Relaxed structures: O

Hydrostatic pressure was applied to O. The atoms and the lattice relaxed at each pressure.

O (P42/mnm), spin-polarized, relaxed in r2SCAN+D3(BJ)-ATM (our DFT code):
{"group": "P4_2/mnm", "cell": {"a": 4.565, "c": 3.464}, "sites": [["O", "4g", 0.0934, 0.0934, 0.5]]}

O (P42/mnm), spin-polarized, relaxed in LDA (SIESTA):
{"group": "P4_2/mnm", "cell": {"a": 3.97, "c": 3.1}, "sites": [["O", "4g", 0.1085, 0.1085, 0.5]]}

O (P42/mnm), at 1.5 GPa, spin-polarized, relaxed in LDA (Quantum ESPRESSO):
{"group": "P4_2/mnm", "cell": {"a": 4.054, "c": 3.162}, "sites": [["O", "4g", 0.1055, 0.1055, 0.5]]}

O (P42/mnm), at 1.5 GPa, spin-polarized, relaxed in r2SCAN+D3(BJ)-ATM (our DFT code):
{"group": "P4_2/mnm", "cell": {"a": 4.284, "c": 3.235}, "sites": [["O", "4g", 0.0994, 0.0994, 0.5]]}

O (P42/mnm), at 3 GPa, spin-polarized, relaxed in LDA (Quantum ESPRESSO):
{"group": "P4_2/mnm", "cell": {"a": 3.968, "c": 3.015}, "sites": [["O", "4g", 0.1077, 0.1077, 0.5]]}

O (P42/mnm), at 3 GPa, spin-polarized, relaxed in r2SCAN+D3(BJ)-ATM (our DFT code):
{"group": "P4_2/mnm", "cell": {"a": 4.162, "c": 3.138}, "sites": [["O", "4g", 0.1022, 0.1022, 0.5]]}

O (P42/mnm), at 4.5 GPa, spin-polarized, relaxed in LDA (Quantum ESPRESSO):
{"group": "P4_2/mnm", "cell": {"a": 3.9, "c": 2.937}, "sites": [["O", "4g", 0.1095, 0.1095, 0.5]]}

O (P42/mnm), at 4.5 GPa, spin-polarized, relaxed in r2SCAN+D3(BJ)-ATM (our DFT code):
{"group": "P4_2/mnm", "cell": {"a": 4.082, "c": 3.072}, "sites": [["O", "4g", 0.1042, 0.1042, 0.5]]}
